Computed properties of TlK4CuO2S (P4/mmm)

This crystal was derived from RbK4CuO2Se (P4/mmm) by replacing Se by S, then replacing Rb by Tl.

HSE06: hybrid DFT (our DFT code), gave the structure
G0W0@PBEsol: many-body GW (VASP), at the HSE06 geometry
r2SCAN: meta-GGA DFT (our DFT code), relaxed for itself

Computing times, on virtual CPUs of a shared AMD EPYC server
Method | k-points | One run
HSE06 (our DFT code) | 5×5×3 | 62 s on 2 CPUs
r2SCAN (our DFT code) | 5×5×3 | 36 s on 1 CPU
r2SCAN+D3(BJ) (GPAW) | 5×5×3 | not given
MS-B86bl (VASP) | 5×5×3 | not given
HISS+SOC (our DFT code) | 3×3×2 | 2.9 min on 2 CPUs
G0W0@PBEsol (VASP) | 3×3×2 | not given
evGW0@r2SCAN (VASP) | 2×2×1 | not given
One run is the wall time to compute the 9-atom cell from scratch, at fixed geometry with those k-points, plus any analysis of its bands, orbitals and charges, which differs between methods. Semilocal runs correct the energies, forces and stresses of HISS+SOC (our DFT code) for a coarse k-mesh, and a single run's time leaves them out.

A machine-learned potential finds that this structure, once disturbed, distorts and gains at least 15 meV per atom. The G0W0@PBEsol k-mesh misses a band edge, which was reached by a step of 0.26 eV along the r2SCAN bands. Spin-orbit coupling is left out of the properties listed below, though the crystal holds Tl. The formation energy's elemental references include the S8 molecule.

The crystal is tetragonal (P4/mmm). Its primitive cell in extended XYZ format, in Å:
9
Lattice="5.2498 0 0 0 5.2498 0 0 0 8.8846" pbc="T T T"
O 0 0 2.649
O 0 0 6.235
K 0 2.625 2.196
K 0 2.625 6.688
K 2.625 0 2.196
K 2.625 0 6.688
Cu 0 0 4.442
S 2.625 2.625 0
Tl 0 0 0

K has 2 O at 2.66 and 2 S at 3.42 Å.

At 0 K, HSE06 finds it unstable, with imaginary vibration at the zone centre (down to 51i cm⁻¹).

Method | Band gap (eV) | Formation energy (eV/atom) | Volume per atom (Å³) | Harmonic-mean electron mass (m_e)
HSE06 | 2.54 | −0.919 | 27.21 | n/a
G0W0@PBEsol | 2.30 | n/a | n/a | n/a
r2SCAN | 1.59 | −1.045 | 26.87 | 0.496

The self-consistent evGW0@r2SCAN in the program VASP gives a band gap of 2.44 eV.